Sr3Mg4La (P4/mmm)

Sr3Mg4La was derived from Ba3Mg4La (P4/mmm) by replacing Ba by Sr.

How was it computed?
We optimised the atoms and lattice with plane-wave r2SCAN in VASP, keeping the symmetry. We then ran the hybrid HSE06 (VASP) on the result. For comparison we relaxed it with PBEsol (VASP) and the machine-learned potential PET-OMat-S.

Computing times, on virtual CPUs of a shared Intel Xeon server
Method | k-points | One run
r2SCAN (VASP) | 8×8×2 | not given
r2SCAN (GPAW) | 8×8×2 | 6.9 min on 8 CPUs
PBEsol (VASP) | 8×8×2 | not given
rMS-RPBEl (VASP) | 8×8×2 | not given
HSE06 (VASP) | 8×8×2 | not given
PET-OMat-S | n/a | under 1 s on 1 CPU
One run is the wall time to compute the 8-atom cell from scratch, at fixed geometry with those k-points, plus any analysis of its bands, orbitals and charges, which differs between methods. HSE06 (VASP) takes its exact exchange from every second k-point along each axis.

HSE06 tends to make a metal's bands too wide and its moments too large, so a GGA is often nearer to measurement. The density of states is a broadened average over interpolated bands, and can be 20% or more from the value at the Fermi level itself.

What does the calculation predict?
Formation energy (eV/atom): r2SCAN gives −0.060, PBEsol gives −0.059, PET-OMat-S gives −0.059
Volume per atom (Å³): r2SCAN gives 35.35, PBEsol gives 33.70, PET-OMat-S gives 35.02
Bulk modulus (GPa): PET-OMat-S gives 22
Density of states at E_F (states/eV per atom): r2SCAN gives 0.94, HSE06 gives 0.70, PBEsol gives 0.94

It has no band gap in r2SCAN. It has none in HSE06 either.

What is known of its stability?
At 0 K, PET-OMat-S finds no imaginary vibration in a supercell of 32 atoms.

Where are the atoms?
Tetragonal, P4/mmm (No. 123), with a = 4.130 Å, c = 16.578 Å
Mg 2h (1/2, 1/2, 0.1277), 2h (1/2, 1/2, 0.3892)
Sr 1a (0, 0, 0), 2g (0, 0, 0.2573)
La 1b (0, 0, 1/2)